Crystal record: GdCoAl2 (Cmmm)

This crystal was derived from GdCoGa2 (Cmmm) by replacing Ga by Al.

We optimised the atoms and lattice with plane-wave PBEsol in VASP, keeping the symmetry. For comparison we relaxed it with the machine-learned potential MACE-MPA-0.

Computing times, on virtual CPUs of a shared Intel Xeon server
Method | k-points | One run
PBEsol (VASP) | 9×9×9 | not given
MACE-MPA-0 | n/a | under 1 s on 1 CPU
PBEsol+DMFT (w2dynamics) | 10×8×8 | 35 min on 8 CPUs
One run is the wall time to compute the 8-atom cell from scratch, at fixed geometry with those k-points, plus any analysis of its bands, orbitals and charges, which differs between methods. DMFT's k-points and times are for primitive cells, which can have fewer atoms, and one run covers its bands and all the iterations of its loop.

PBEsol: Without U the 4f levels lie too near the Fermi level. The density of states is a broadened average over interpolated bands, and can be 20% or more from the value at the Fermi level itself. The spins were started parallel, and another order may lie lower.

data_GdCoAl2
_symmetry_space_group_name_H-M 'Cmmm'
_symmetry_Int_Tables_number 65
_cell_length_a 4.165
_cell_length_b 18.1
_cell_length_c 3.827
_cell_angle_alpha 90
_cell_angle_beta 90
_cell_angle_gamma 90
loop_
_atom_site_label
_atom_site_fract_x
_atom_site_fract_y
_atom_site_fract_z
Co1 0 0.0751 0.5
Al1 0 0 0
Al2 0 0.5 0.5
Al3 0 0.2079 0.5
Gd1 0 0.3609 0

Formation energy (eV/atom): PBEsol gives −0.457, MACE-MPA-0 gives −0.470
Spin moment per atom (μB): PBEsol gives 1.79
Volume per atom (Å³): PBEsol gives 18.03, MACE-MPA-0 gives 18.48
Bulk modulus (GPa): MACE-MPA-0 gives 87
Density of states at E_F (states/eV per atom): PBEsol gives 0.74

It has no band gap in PBEsol, and the states at the Fermi level are mainly Co d. Dynamical mean-field theory (PBEsol+DMFT in w2dynamics; U = 7.3 eV and J = 0.88 eV on Co d; no 4f states) describes the paramagnet at 600 K. Such results depend on U and J. The paramagnet is a Fermi liquid. It has a mass enhancement of 1.2 and no large unscreened d moment.

At 0 K, MACE-MPA-0 finds it unstable, with imaginary vibration in a supercell of 32 atoms (down to 55i cm⁻¹).